Relaxed structures: Eu3GaO

In Eu3GaO, every Ga atom was replaced by Fe or In. Each began in the structure of Eu3GaO, and the atoms and the lattice relaxed within its symmetry.

Eu3InO (Pm-3m), spin-polarized, relaxed in PBE (VASP):
{"group": "Pm-3m", "cell": {"a": 5.033}, "sites": [["Eu", "3c", 0, 0.5, 0.5], ["In", "1a", 0, 0, 0], ["O", "1b", 0.5, 0.5, 0.5]]}

Eu3FeO (Pm-3m), held on the lattice of Eu3GaO, spin-polarized, relaxed in PBE (VASP):
{"group": "Pm-3m", "cell": {"a": 4.951}, "sites": [["Eu", "3c", 0, 0.5, 0.5], ["Fe", "1a", 0, 0, 0], ["O", "1b", 0.5, 0.5, 0.5]]}
